Relaxed structures: TaPb2

In TaPb2, every Ta atom was replaced by V, Zr or Nb. Each began in the structure of TaPb2, and the atoms and the lattice relaxed within its symmetry.

VPb2 (Fddd), relaxed in PBEsol (VASP):
{"group": "Fddd", "origin": 2, "cell": {"a": 5.628, "b": 9.627, "c": 19.138}, "sites": [["Pb", "16f", 0.125, 0.2915, 0.625], ["Pb", "16g", 0.125, 0.125, 0.0409], ["V", "16g", 0.125, 0.125, 0.4973]]}

ZrPb2 (Fddd), relaxed in PBEsol (VASP):
{"group": "Fddd", "origin": 2, "cell": {"a": 5.989, "b": 10.442, "c": 20.205}, "sites": [["Pb", "16f", 0.125, 0.2947, 0.625], ["Pb", "16g", 0.125, 0.125, 0.0343], ["Zr", "16g", 0.125, 0.125, 0.4984]]}

VPb2 (Fddd), held on the lattice of TaPb2, spin-polarized, relaxed in r2SCAN (VASP):
{"group": "Fddd", "origin": 2, "cell": {"a": 5.859, "b": 9.986, "c": 19.868}, "sites": [["Pb", "16f", 0.125, 0.288, 0.125], ["Pb", "16g", 0.125, 0.125, 0.5396], ["V", "16g", 0.125, 0.125, 0.2566]]}

VPb2 (Fddd), held on the lattice of TaPb2, spin-polarized, relaxed in PBEsol (VASP):
{"group": "Fddd", "origin": 2, "cell": {"a": 5.796, "b": 9.913, "c": 19.703}, "sites": [["Pb", "16f", 0.125, 0.2906, 0.625], ["Pb", "16g", 0.125, 0.125, 0.0394], ["V", "16g", 0.125, 0.125, 0.4968]]}
